Trigonal Be2Pb2SSe3 from first principles

This crystal was modelled from Mg2Cd2SSe3 (P3m1; itself made from CdSe by substitution) by replacing Cd by Pb, then replacing Mg by Be.

Method
Structure relaxed by HSE06 in the program VASP. Also run on that structure: GLLB-SC (GPAW). Relaxed separately: r2SCAN (VASP) and the machine-learned potential MACE-MPA-0.

Computing times, on virtual CPUs of a shared Intel Xeon server
Method | k-points | One run
HSE06 (VASP) | 5×5×2 | not given
r2SCAN (VASP) | 7×7×2 | not given
GLLB-SC (GPAW) | 7×7×2 | 83 s on 2 CPUs
M05-2X (VASP) | 4×4×1 | not given
MACE-MPA-0 | n/a | under 1 s on 1 CPU
One run is the wall time to compute the 8-atom cell from scratch, at fixed geometry with those k-points, plus any analysis of its bands, orbitals and charges, which differs between methods. Semilocal runs correct the energies, forces and stresses of HSE06 (VASP) for a coarse k-mesh, and a single run's time leaves them out.

A machine-learned potential finds that this structure, once disturbed, distorts and gains at least 71 meV per atom. Spin-orbit coupling is left out of the properties listed below, though the crystal holds Pb. The formation energy's elemental references include the S8 molecule. The HSE06 k-mesh is coarse, which can put its gap about 0.05 eV off.

Properties
Method | Band gap (eV) | Formation energy (eV/atom) | Volume per atom (Å³) | Harmonic-mean hole mass (m_e)
HSE06 | 0.65 | −0.557 | 24.98 | n/a
r2SCAN | 0.38 | −0.606 | 25.05 | 0.56
MACE-MPA-0 | n/a | −0.521 | 25.48 | n/a
GLLB-SC | 1.03 | n/a | n/a | n/a

In HSE06 the gap is indirect. M05-2X typically makes a semiconductor's gap 2.1 eV too wide. The hybrid M05-2X in the program VASP disagrees on the band gap, giving 2.73 eV.

Stability
At 0 K, MACE-MPA-0 finds a vibration that is very soft or unstable.

Structure
The crystal is trigonal (P3m1). Its primitive cell in extended XYZ format, in Å:
8
Lattice="3.8154 0 0 -1.9077 3.3042 0 0 0 15.8519" pbc="T T T"
Be 1.908 1.101 12.541
Be 0 2.203 15.481
S 0 2.203 1.85
Se 1.908 1.101 6.754
Se 1.908 1.101 14.921
Se 0 2.203 11.938
Pb 1.908 1.101 3.384
Pb 0 2.203 8.455